Crystal record: Mg4Pt3Zn (P4/mmm)

This crystal was derived from Mg4Pd3In (P4/mmm) by replacing Pd by Pt, then replacing In by Zn.

We optimised the atoms and lattice with plane-wave r2SCAN in VASP, keeping the symmetry. We then ran the hybrid HSE06 (VASP) on the result. For comparison we relaxed it with PBEsol (Quantum ESPRESSO) and the machine-learned potential PET-OMat-S.

Computing times, on virtual CPUs of a shared Intel Xeon server
Method | k-points | One run
r2SCAN (VASP) | 9×9×5 | not given
r2SCAN (GPAW) | 9×9×5 | 1.7 min on 8 CPUs
PBEsol (Quantum ESPRESSO) | 9×9×5 | not given
r2SCAN-L (VASP) | 9×9×5 | not given
HSE06 (VASP) | 8×8×4 | not given
PET-OMat-S | n/a | under 1 s on 1 CPU
One run is the wall time to compute the 8-atom cell from scratch, at fixed geometry with those k-points, plus any analysis of its bands, orbitals and charges, which differs between methods. HSE06 (VASP) takes its exact exchange from every second k-point along each axis.

HSE06 tends to make a metal's bands too wide and its moments too large, so a GGA is often nearer to measurement. The density of states is a broadened average over interpolated bands, and can be 20% or more from the value at the Fermi level itself.

Formation energy (eV/atom): r2SCAN gives −0.737, PBEsol gives −0.648, PET-OMat-S gives −0.685
Volume per atom (Å³): r2SCAN gives 15.76, PBEsol gives 15.64, PET-OMat-S gives 16.25
Bulk modulus (GPa): PET-OMat-S gives 101
Density of states at E_F (states/eV per atom): r2SCAN gives 0.26, HSE06 gives 0.19, PBEsol gives 0.28

It has no band gap in r2SCAN. It has none in HSE06 either.

At 0 K, PET-OMat-S finds it unstable, with imaginary vibration in a supercell of 32 atoms (down to 36i cm⁻¹).

Tetragonal, P4/mmm (No. 123), with a = 4.237 Å, c = 7.023 Å
Mg 4i (0, 1/2, 0.242)
Pt 1a (0, 0, 0), 1b (0, 0, 1/2), 1c (1/2, 1/2, 0)
Zn 1d (1/2, 1/2, 1/2)